NiC6 (P6/mmm)

This crystal was built from AuC6 (P6/mmm; itself made from LiC6 by substitution) by replacing Au by Cu, then replacing Cu by Ag, then replacing Ag by Ni.

Structure relaxed by PBEsol in the program VASP. Relaxed separately: LDA (our DFT code).

Computing times, on virtual CPUs of a shared Intel Xeon (Granite Rapids) server
Method | k-points | One run
PBEsol (VASP) | 10×10×6 | not given
LDA (our DFT code) | 10×10×6 | 7.1 s on 1 CPU
r2SCAN+rVV10 (our DFT code) | 10×10×6 | 25 s on 1 CPU
One run is the wall time to compute the 7-atom cell from scratch, at fixed geometry with those k-points, plus any analysis of its bands, orbitals and charges, which differs between methods.

The cell's proportions changed by 72% as it relaxed. A machine-learned potential finds that this structure, once disturbed, distorts and gains at least 129 meV per atom. The density of states is a broadened average over interpolated bands, and can be 20% or more from the value at the Fermi level itself. The properties listed below are for a state with no moment on Ni. The formation energy's elemental references include diamond-cubic C.

The crystal is hexagonal (P6/mmm). Its primitive cell in extended XYZ format, in Å:
7
Lattice="4.3218 0 0 -2.1609 3.7428 0 0 0 3.5278" pbc="T T T"
C -0.724 1.253 1.764
C 1.437 2.489 1.764
C 1.447 0 1.764
C -1.437 2.489 1.764
C 0.724 1.253 1.764
C 2.874 0 1.764
Ni 0 0 0

Property | Method and value
Formation energy (eV/atom) | PBEsol gives 0.318, LDA gives 0.333
Volume per atom (Å³) | PBEsol gives 8.15, LDA gives 7.92
Density of states at E_F (states/eV per atom) | PBEsol gives 0.06, LDA gives 0.06
Highest phonon at Γ (cm⁻¹) | PBEsol gives 1489

It has no band gap in PBEsol, and the states at the Fermi level are mainly Ni d and C p. The machine-learned potential SevenNet-l3i5 has no result, as it relaxes the parent to another structure.

At 0 K, PBEsol finds it unstable, with imaginary vibration at the zone centre (down to 139i cm⁻¹). In PBEsol it is unstable against its elements.